Crystal record: BaCaF2Br2 (P4mm)

This crystal was modelled from BaSrF2Br2 (P4mm) by replacing Sr by Ca.

r2SCAN: meta-GGA DFT (VASP), gave the structure
HSE06: hybrid DFT (VASP), at the r2SCAN geometry

Computing times, on virtual CPUs of a shared Intel Xeon server
Method | k-points | One run
r2SCAN (VASP) | 6×6×3 | 3 min on 1 CPU
revTPSS (VASP) | 6×6×3 | 4.5 min on 1 CPU
MS1 (VASP) | 6×6×3 | 3.9 min on 1 CPU
HSE06 (VASP) | 3×3×2 | 3.3 min on 1 CPU
DD-r2SCANH (VASP) | 3×3×2 | 3.5 min on 1 CPU
HSE06+BSE (VASP) | 6×6×3 | 10 min on 16 CPUs
One run is the wall time to compute the 6-atom cell from scratch, at fixed geometry with those k-points, plus any analysis of its bands, orbitals and charges, which differs between methods. One run of DD-r2SCANH (VASP) leaves out the run for its permittivity. The time of a method with +BSE in its name includes its semilocal bands and screening, but not the run whose gap it borrows.

The formation energy's elemental references include the Br2 molecule. For the thermal conductivity, force constants were fitted to randomly displaced supercells, with k-meshes of their own, for the phonons' Boltzmann equation with three-phonon, four-phonon and isotope scattering. The crystal is perfect, ordered and at its 0 K volume, and conduction and scattering by electrons are left out. With r2SCAN or PBEsol, half of about 90 measured crystals came within a fifth and nine in ten within a factor of 2, not counting the softest and most anharmonic, for which no value is given. Heat that tunnels between modes is added, by Wigner's formula. Where no program gave Born charges under r2SCAN, PBEsol's were used, which in eleven tests changed a value by up to 4%. Where vibrations are sensitive to thermal motion, as here, PBEsol has typically come out a sixth too low. A random alloy can conduct several times less than an ordered one, and tens of times less if its masses differ widely. A learned potential lacks long-range dipole forces, and is typically 10 to 25% from DFT.

data_BaCaF2Br2
_symmetry_space_group_name_H-M 'P4mm'
_symmetry_Int_Tables_number 99
_cell_length_a 4.237
_cell_length_b 4.237
_cell_length_c 7.509
_cell_angle_alpha 90
_cell_angle_beta 90
_cell_angle_gamma 90
loop_
_atom_site_label
_atom_site_fract_x
_atom_site_fract_y
_atom_site_fract_z
F1 0 0.5 0.2133
Br1 0 0 0.5369
Br2 0.5 0.5 0.8313
Ca1 0.5 0.5 0.37
Ba1 0 0 0.0029

Band gap (eV): r2SCAN gives 5.08, HSE06 gives 5.79
Formation energy (eV/atom): r2SCAN gives −3.387
Volume per atom (Å³): r2SCAN gives 22.47
Mean lattice thermal conductivity at 300 K (W/(m K)): r2SCAN gives 1.11

In r2SCAN the gap is direct; the valence edge is mainly Br p. In Quantum ESPRESSO, PBEsol gives a mean lattice thermal conductivity at 300 K of 0.94 W/(m K) (while in VASP it gives 1.03 W/(m K)). Excitons were added by the Bethe-Salpeter equation (HSE06+BSE, in VASP), on PBEsol bands moved rigidly to the gap of HSE06. The equation's k-mesh and limited bands can put its refractive index 5% off, or 10% near the absorption edge. HSE06's gap is often 1 to 3 eV too narrow in a wide-gap crystal, and about 1 eV in a thin film, which puts the excitons too low by as much, and an index up to 15% too high. In HSE06+BSE, the mean refractive index at 589 nm is 1.98.

At 0 K, r2SCAN finds no imaginary vibration at the zone centre.